Relaxed structures: BVO4

Hydrostatic pressure was applied to BVO4. The atoms and the lattice relaxed at each pressure.

BVO4 (I-4), relaxed in PBE (VASP):
{"group": "I-4", "cell": {"a": 5.023, "c": 7.309}, "sites": [["B", "2c", 0, 0.5, 0.25], ["O", "8g", 0.0694, 0.7289, 0.1346], ["V", "2a", 0, 0, 0]]}

BVO4 (I-4), at 2 GPa, relaxed in r2SCAN (VASP) (doubtful):
{"group": "I-4", "cell": {"a": 4.596, "c": 7.216}, "sites": [["B", "2c", 0, 0.5, 0.25], ["O", "8g", 0.1329, 0.7244, 0.1341], ["V", "2a", 0, 0, 0]]}

BVO4 (I-4), at 2 GPa, relaxed in PBE (VASP):
{"group": "I-4", "cell": {"a": 4.757, "c": 7.268}, "sites": [["B", "2c", 0, 0.5, 0.25], ["O", "8g", 0.1133, 0.7259, 0.1343], ["V", "2a", 0, 0, 0]]}

BVO4 (I-4), at 4 GPa, relaxed in r2SCAN (VASP) (doubtful):
{"group": "I-4", "cell": {"a": 4.427, "c": 7.217}, "sites": [["B", "2c", 0, 0.5, 0.25], ["O", "8g", 0.1541, 0.7224, 0.1342], ["V", "2a", 0, 0, 0]]}

BVO4 (I-4), at 4 GPa, relaxed in PBE (VASP):
{"group": "I-4", "cell": {"a": 4.558, "c": 7.257}, "sites": [["B", "2c", 0, 0.5, 0.25], ["O", "8g", 0.1398, 0.7236, 0.1342], ["V", "2a", 0, 0, 0]]}

BVO4 (I-4), at 6 GPa, relaxed in r2SCAN (VASP):
{"group": "I-4", "cell": {"a": 4.298, "c": 7.237}, "sites": [["B", "2c", 0, 0.5, 0.25], ["O", "8g", 0.169, 0.7211, 0.1343], ["V", "2a", 0, 0, 0]]}

BVO4 (I-4), at 6 GPa, relaxed in PBE (VASP):
{"group": "I-4", "cell": {"a": 4.407, "c": 7.263}, "sites": [["B", "2c", 0, 0.5, 0.25], ["O", "8g", 0.1582, 0.7218, 0.1342], ["V", "2a", 0, 0, 0]]}
